Crystal record: Zr8In (I4/mmm)

Zr8In was modelled from Ti8In (I4/mmm) by replacing Ti by Zr.

Structure relaxed by r2SCAN in our DFT code. Relaxed separately: the hybrid HSE06 (our DFT code), PBEsol (our DFT code) and the machine-learned potential PET-OMat-S.

Computing times, on virtual CPUs of a shared AMD EPYC server
Method | k-points | One run
r2SCAN (our DFT code) | 8×8×8 | 76 s on 1 CPU
PBEsol (our DFT code) | 8×8×8 | 44 s on 1 CPU
TM (VASP) | 8×8×8 | not given
r2SCAN (our DFT code, second run) | 8×8×8 | 41 s on 1 CPU
HSE06 (our DFT code) | 8×8×8 | 37 s on 16 CPUs
PET-OMat-S | n/a | under 1 s on 1 CPU
One run is the wall time to compute the 9-atom cell from scratch, at fixed geometry with those k-points, plus any analysis of its bands, orbitals and charges, which differs between methods.

HSE06 tends to make a metal's bands too wide and its moments too large, so a GGA is often nearer to measurement. The density of states is a broadened average over interpolated bands, and can be 20% or more from the value at the Fermi level itself.

data_Zr8In
_symmetry_space_group_name_H-M 'I4/mmm'
_symmetry_Int_Tables_number 139
_cell_length_a 9.755
_cell_length_b 9.755
_cell_length_c 4.353
_cell_angle_alpha 90
_cell_angle_beta 90
_cell_angle_gamma 90
loop_
_atom_site_label
_atom_site_fract_x
_atom_site_fract_y
_atom_site_fract_z
Zr1 0.3338 0.3338 0
Zr2 0 0.3333 0
In1 0 0 0

At 0 K, r2SCAN finds no imaginary vibration at the zone centre.

Property | r2SCAN | HSE06 | PBEsol | PET-OMat-S
Formation energy (eV/atom) | −0.108 | −0.081 | −0.111 | −0.086
Volume per atom (Å³) | 23.01 | 23.08 | 22.02 | 23.03
Bulk modulus (GPa) | n/a | n/a | 99 | 85
Density of states at E_F (states/eV per atom) | 1.04 | 0.81 | 1.10 | n/a
Shear modulus (GPa) | n/a | n/a | 37 | 29
Debye temperature from elasticity (K) | n/a | n/a | 271 | 245
Highest phonon at Γ (cm⁻¹) | 181 | 191 | 180 | 180

It has no band gap in r2SCAN, and the states at the Fermi level are mainly Zr d. It has none in HSE06 either.